Relaxed structures: ZnHfO3

In ZnHfO3, a fraction x of the O atoms was replaced by S. Every composition used one cell of 10 atoms with 6 of these sites, and the atoms and the lattice relaxed.

ZnHfO3 (R3c), relaxed in vdW-DF3-opt2 (Quantum ESPRESSO):
{"group": "R3c", "cell": {"a": 5.305, "c": 14.351}, "sites": [["Hf", "6a", 0, 0, 0.2845], ["O", "18b", 0.0162, 0.3157, 0.3792], ["Zn", "6a", 0, 0, 0.0059]]}

ZnHfO3 (R3c), relaxed in PBEsol+U (VASP):
{"group": "R3c", "cell": {"a": 5.182, "c": 14.136}, "sites": [["Hf", "6a", 0, 0, 0.2167], ["O", "18b", 0.0264, 0.3588, 0.2844], ["Zn", "6a", 0, 0, 0.0023]]}

Zn2Hf2SO5 (P1), relaxed in PBEsol (our DFT code):
10
Lattice="-1.5349 -4.7898 -2.5613 3.2582 -5.0302 0.324 -1.3748 -5.0467 2.9319" pbc="T T T"
O 0.328 -8.154 -1.649
O 1.374 -5.715 -0.634
O -1.472 -5.425 -0.469
Hf 0.088 -4.127 -0.013
Zn 0.354 -7.469 0.341
Hf 0.506 -11.843 0.621
Zn 2.865 -5.222 0.572
O -1.422 -8.093 1.194
O 2.025 -8.017 1.332
S 0.131 -5.722 2.056

Zn2Hf2SO5 (P1), relaxed in HSE06 (our DFT code):
10
Lattice="-1.5418 -4.8044 -2.585 3.2753 -5.0436 0.322 -1.3756 -5.0543 2.9412" pbc="T T T"
O 0.34 -8.184 -1.691
O 1.378 -5.742 -0.642
O -1.475 -5.437 -0.477
Hf 0.085 -4.139 -0.021
Zn 0.363 -7.494 0.334
Hf 0.506 -11.872 0.61
Zn 2.868 -5.25 0.577
O -1.423 -8.095 1.194
O 2.054 -8.02 1.325
S 0.138 -5.722 2.066

ZnHfS2O (Cc), relaxed in PBEsol (our DFT code):
{"group": "Cc", "cell": {"a": 10.107, "b": 6.238, "c": 7.197, "beta": 131.08}, "sites": [["Hf", "4a", 0.4627, 0.2371, 0.1375], ["O", "4a", 0.213, 0.3665, 0.8864], ["S", "4a", 0.0175, 0.1044, 0.361], ["S", "4a", 0.3845, 0.0896, 0.3766], ["Zn", "4a", 0.2445, 0.3144, 0.4549]]}

ZnHfS2O (Cc), relaxed in vdW-DF3-opt2 (Quantum ESPRESSO):
{"group": "Cc", "cell": {"a": 10.163, "b": 6.285, "c": 7.231, "beta": 131.16}, "sites": [["Hf", "4a", 0.4625, 0.2376, 0.1377], ["O", "4a", 0.2131, 0.3646, 0.8861], ["S", "4a", 0.0174, 0.1033, 0.3618], ["S", "4a", 0.3859, 0.0897, 0.3783], ["Zn", "4a", 0.2432, 0.3141, 0.4524]]}

ZnHfS2O (Cc), relaxed in PBEsol+U (VASP):
{"group": "Cc", "cell": {"a": 10.022, "b": 6.168, "c": 7.166, "beta": 130.98}, "sites": [["Hf", "4a", 0.4629, 0.2374, 0.1378], ["O", "4a", 0.2131, 0.3731, 0.8872], ["S", "4a", 0.0188, 0.1081, 0.36], ["S", "4a", 0.3809, 0.0918, 0.3746], ["Zn", "4a", 0.2465, 0.3187, 0.4568]]}

ZnHfS2O (Cc), relaxed in r2SCAN+D3(BJ)-ATM (our DFT code):
{"group": "Cc", "cell": {"a": 10.119, "b": 6.262, "c": 7.229, "beta": 131.05}, "sites": [["Hf", "4a", 0.4627, 0.2378, 0.1379], ["O", "4a", 0.2127, 0.3663, 0.8862], ["S", "4a", 0.017, 0.1045, 0.3605], ["S", "4a", 0.3861, 0.0904, 0.379], ["Zn", "4a", 0.2437, 0.3153, 0.4527]]}

ZnHfS2O (Cc), relaxed in HSE06 (our DFT code):
{"group": "Cc", "cell": {"a": 10.17, "b": 6.295, "c": 7.274, "beta": 131.24}, "sites": [["Hf", "4a", 0.4629, 0.2382, 0.1386], ["O", "4a", 0.2129, 0.364, 0.887], ["S", "4a", 0.016, 0.1045, 0.3599], ["S", "4a", 0.3875, 0.0893, 0.3802], ["Zn", "4a", 0.2429, 0.3153, 0.4505]]}

ZnHfS2O (Cc), relaxed in LDA (SIESTA):
{"group": "Cc", "cell": {"a": 10.035, "b": 6.213, "c": 7.05, "beta": 131.22}, "sites": [["Hf", "4a", 0.0368, 0.238, 0.8612], ["O", "4a", 0.2862, 0.3657, 0.1151], ["S", "4a", 0.1145, 0.0886, 0.6216], ["S", "4a", 0.4818, 0.1016, 0.637], ["Zn", "4a", 0.2586, 0.3156, 0.5488]]}

Zn2Hf2S5O (P1), relaxed in PBEsol (our DFT code):
10
Lattice="-1.445 -5.4884 -2.9696 3.6903 -5.7849 0.079 -1.6288 -5.6926 3.4444" pbc="T T T"
Zn -1.19 -5.835 -2.727
O 0.275 -8.991 -2.387
S 1.983 -6.409 -0.86
S -1.286 -6.722 -0.597
Hf 0.228 -4.703 0.214
Zn 0.523 -7.865 0.347
Hf 0.209 -13.666 0.482
S 1.855 -9.479 1.275
S -1.818 -9.42 1.421
S 0.46 -6.299 2.275

ZnHfS3 (R-3c), relaxed in PBEsol (our DFT code):
{"group": "R-3c", "cell": {"a": 6.368, "c": 17.432}, "sites": [["Hf", "6b", 0, 0, 0], ["S", "18e", 0, 0.3543, 0.75], ["Zn", "6a", 0, 0, 0.25]]}

ZnHfS3 (R-3c), relaxed in vdW-DF3-opt2 (Quantum ESPRESSO):
{"group": "R-3c", "cell": {"a": 6.41, "c": 17.501}, "sites": [["Hf", "6b", 0, 0, 0], ["S", "18e", 0, 0.3544, 0.75], ["Zn", "6a", 0, 0, 0.25]]}

ZnHfS3 (R-3c), relaxed in PBEsol+U (VASP):
{"group": "R-3c", "cell": {"a": 6.331, "c": 17.392}, "sites": [["Hf", "6b", 0, 0, 0], ["S", "18e", 0, 0.3511, 0.75], ["Zn", "6a", 0, 0, 0.25]]}

ZnHfS3 (R-3c), relaxed in r2SCAN+D3(BJ)-ATM (our DFT code):
{"group": "R-3c", "cell": {"a": 6.391, "c": 17.534}, "sites": [["Hf", "6b", 0, 0, 0], ["S", "18e", 0, 0.3534, 0.75], ["Zn", "6a", 0, 0, 0.25]]}

ZnHfS3 (R-3c), relaxed in HSE06 (our DFT code):
{"group": "R-3c", "cell": {"a": 6.419, "c": 17.637}, "sites": [["Hf", "6b", 0, 0, 0], ["S", "18e", 0, 0.355, 0.75], ["Zn", "6a", 0, 0, 0.25]]}

ZnHfS3 (R-3c), relaxed in LDA (SIESTA):
{"group": "R-3c", "cell": {"a": 6.337, "c": 16.942}, "sites": [["Hf", "6b", 0, 0, 0], ["S", "18e", 0, 0.3556, 0.75], ["Zn", "6a", 0, 0, 0.25]]}
